Relaxed structures: La2AlSi2

One point defect at a time was put into La2AlSi2: Al vacancy; La-on-Al antisite; La vacancy. The perfect cell has 30 atoms. Its lattice was held, and the atoms relaxed.

La2AlSi2 (P4/mbm), relaxed in r2SCAN (VASP):
{"group": "P4/mbm", "cell": {"a": 7.132, "c": 4.647}, "sites": [["Al", "2b", 0, 0, 0.5], ["La", "4g", 0.1794, 0.6794, 0], ["Si", "4h", 0.119, 0.381, 0.5]]}

La2AlSi2 (P4/mbm), relaxed in PBEsol (VASP):
{"group": "P4/mbm", "cell": {"a": 7.038, "c": 4.591}, "sites": [["Al", "2b", 0, 0, 0.5], ["La", "4g", 0.1784, 0.6784, 0], ["Si", "4h", 0.1208, 0.3792, 0.5]]}

A neutral Al vacancy in La2AlSi2 (P4/mbm), 30-atom cell, relaxed in r2SCAN (VASP):
{"group": "P4/m", "cell": {"a": 7.132, "c": 13.941}, "sites": [["Al", "1c", 0.5, 0.5, 0], ["Al", "2g", 0, 0, 0.3255], ["Al", "2h", 0.5, 0.5, 0.3309], ["La", "4k", 0.1791, 0.6806, 0.5], ["La", "8l", 0.1782, 0.6809, 0.1647], ["Si", "4j", 0.1269, 0.3927, 0], ["Si", "8l", 0.1204, 0.3828, 0.3328]]}

A neutral Al vacancy in La2AlSi2 (P4/mbm), 30-atom cell, relaxed in PBEsol (VASP):
{"group": "P4/m", "cell": {"a": 7.038, "c": 13.774}, "sites": [["Al", "1c", 0.5, 0.5, 0], ["Al", "2g", 0, 0, 0.3271], ["Al", "2h", 0.5, 0.5, 0.3314], ["La", "4k", 0.1784, 0.6797, 0.5], ["La", "8l", 0.1771, 0.6802, 0.1652], ["Si", "4j", 0.127, 0.3894, 0], ["Si", "8l", 0.1219, 0.381, 0.3328]]}

A neutral La-on-Al antisite in La2AlSi2 (P4/mbm), 30-atom cell, relaxed in r2SCAN (VASP):
{"group": "P4", "cell": {"a": 7.132, "c": 13.941}, "sites": [["Al", "1a", 0, 0, 0.1717], ["Al", "1a", 0, 0, 0.5018], ["Al", "1a", 0, 0, 0.8323], ["Al", "1b", 0.5, 0.5, 0.4982], ["Al", "1b", 0.5, 0.5, 0.8442], ["La", "1b", 0.5, 0.5, 0.1401], ["La", "4d", 0.166, 0.3093, 0.9957], ["La", "4d", 0.177, 0.3162, 0.3385], ["La", "4d", 0.1808, 0.3209, 0.6685], ["Si", "4d", 0.1057, 0.6294, 0.1704], ["Si", "4d", 0.1188, 0.6179, 0.5032], ["Si", "4d", 0.1207, 0.617, 0.8327]]}

A neutral La-on-Al antisite in La2AlSi2 (P4/mbm), 30-atom cell, relaxed in PBEsol (VASP):
{"group": "P4", "cell": {"a": 7.038, "c": 13.774}, "sites": [["Al", "1a", 0, 0, 0.1732], ["Al", "1a", 0, 0, 0.5019], ["Al", "1a", 0, 0, 0.832], ["Al", "1b", 0.5, 0.5, 0.4989], ["Al", "1b", 0.5, 0.5, 0.8444], ["La", "1b", 0.5, 0.5, 0.1315], ["La", "4d", 0.1652, 0.3114, 0.9972], ["La", "4d", 0.1779, 0.3193, 0.3375], ["La", "4d", 0.1805, 0.322, 0.6687], ["Si", "4d", 0.1082, 0.6305, 0.1709], ["Si", "4d", 0.1199, 0.6203, 0.5032], ["Si", "4d", 0.1218, 0.6195, 0.8333]]}

A neutral La vacancy in La2AlSi2 (P4/mbm), 30-atom cell, relaxed in r2SCAN (VASP):
{"group": "Amm2", "cell": {"a": 13.941, "b": 10.086, "c": 10.086}, "sites": [["Al", "4e", 0.5, 0.2496, 0.7503], ["Al", "8f", 0.1624, 0.2478, 0.7486], ["La", "2a", 0, 0, 0.3308], ["La", "4c", 0.3355, 0, 0.3211], ["La", "4c", 0.3372, 0, 0.6798], ["La", "4d", 0, 0.1805, 0.997], ["La", "8f", 0.3327, 0.1788, 0.9997], ["Si", "2b", 0.5, 0, 0.1189], ["Si", "2b", 0.5, 0, 0.8805], ["Si", "4c", 0.1629, 0, 0.8774], ["Si", "4c", 0.1656, 0, 0.1178], ["Si", "4e", 0.5, 0.119, 0.5021], ["Si", "8f", 0.1673, 0.1185, 0.5017]]}

A neutral La vacancy in La2AlSi2 (P4/mbm), 30-atom cell, relaxed in PBEsol (VASP):
{"group": "Amm2", "cell": {"a": 13.774, "b": 9.954, "c": 9.954}, "sites": [["Al", "4e", 0.5, 0.2499, 0.2504], ["Al", "8f", 0.1637, 0.2496, 0.7493], ["La", "2a", 0, 0, 0.3313], ["La", "4c", 0.3351, 0, 0.3217], ["La", "4c", 0.3369, 0, 0.6789], ["La", "4d", 0, 0.1798, 0.9972], ["La", "8f", 0.3323, 0.1778, 0.9997], ["Si", "2b", 0.5, 0, 0.1204], ["Si", "2b", 0.5, 0, 0.8791], ["Si", "4c", 0.1618, 0, 0.8751], ["Si", "4c", 0.1654, 0, 0.1194], ["Si", "4e", 0.5, 0.1207, 0.5015], ["Si", "8f", 0.1671, 0.1201, 0.5016]]}
